Magnetic moments of SbFe3F12 (Im-3m)

The starting structure is that of Cu3AsF12 (Im-3m), with Cu replaced by Fe, and As replaced by Sb.

VASP relaxed the atoms and the lattice in PBE+U, with PBE PAW potentials (F, Fe_pv, Sb), a 520 eV cutoff, Gaussian smearing of 0.05 eV, U = 5.3 eV on Fe d and 4×4×4 k-points along the computed cell's own vectors. r2SCAN was run once at that geometry, with no U, from the same starting spins. The spins are collinear and spin–orbit coupling is left out, so no moment has an orbital part. An atom's moment is the part within a sphere round it, so the atoms' moments needn't add up to the cell's. In a test, such moments on V to Ni lay typically 0.2 to 0.4 μB from measured ordered moments. In a test, a search of spin orders like the one below ended with antiparallel spins for three in four known antiferromagnets, and with parallel ones for seven in eight ferromagnets.

Computing times, on virtual CPUs of a shared server
Method | k-points | Work | Runs | Total CPU time
PBE+U (VASP) | 4×4×4 | 1 cell of 16 atoms, relaxed | 5 | 50 min
r2SCAN (VASP) | 4×4×4 | 1 cell of 16 atoms, fixed geometry | 1 | 49 min
A total includes any relaxation, mostly from another method's geometry, and further runs for band edges, spin states, other properties or references, whose cells and meshes can differ.

A machine-learned potential finds that the relaxed structure, once disturbed, distorts and gains about 8 meV per atom or more. The PBE+U formation energy is against the pure elements, each relaxed by the same method but with no U on Fe. It includes the fitted corrections of Wang et al. (2021) that the Materials Project uses: −0.462 eV for each F and −2.256 eV for each Fe. In a test on known compounds, such values lay typically 0.05 eV per atom from measured enthalpies, and over 0.18 in one case of ten. It doesn't show whether the crystal is stable against other compounds.

The crystal is cubic (Im-3m). Its 16-atom cell in extended XYZ format, in Å:
16
Lattice="-4.0366 4.0366 4.0366 4.0366 -4.0366 4.0366 4.0366 4.0366 -4.0366" pbc="T T T"
F 4.037 0 2.018
F 0 5.933 0
F 5.933 0 0
F 2.14 0 0
F 0 0 2.14
F 0 2.14 0
F 0 0 5.933
F 0 4.037 2.018
F 2.018 4.037 0
F 2.018 0 4.037
F 4.037 2.018 0
F 0 2.018 4.037
Fe 0 4.037 0
Fe 4.037 0 0
Fe 0 0 4.037
Sb 0 0 0

Spin moments in μB, in the same order of atoms:
PBE+U: 0.13 0.08 0.08 0.08 −0.07 0.08 −0.07 0.13 0.00 0.00 0.00 0.00 4.43 4.43 −4.40 0.02
r2SCAN: 0.16 0.10 0.10 0.10 −0.09 0.10 −0.09 0.16 0.00 0.00 0.00 0.00 4.29 4.29 −4.25 0.02

Property | Method and value
Net spin moment of the 16-atom cell | PBE+U gives 5.00 μB, r2SCAN gives 5.00 μB
Formation energy | PBE+U gives −2.629 eV/atom
Volume | PBE+U gives 16.44 Å³ per atom

In PBE+U the state given has antiparallel spins that don't cancel, and a gap at the computed k-points. Its spins started with sizes of 5 μB on Fe. The crystal was first relaxed from a start with parallel spins, and one other pattern of signs was then tried at that geometry. That lay 56 meV per atom of Fe below the first state, so it was relaxed in its turn and is the one given. The first had parallel spins, with a net moment of 15.00 μB for this cell. An order that wasn't tried may lie lower. The relaxation kept the symmetry of the atoms and their starting spins. Any distortions of under 0.02 Å were then averaged out.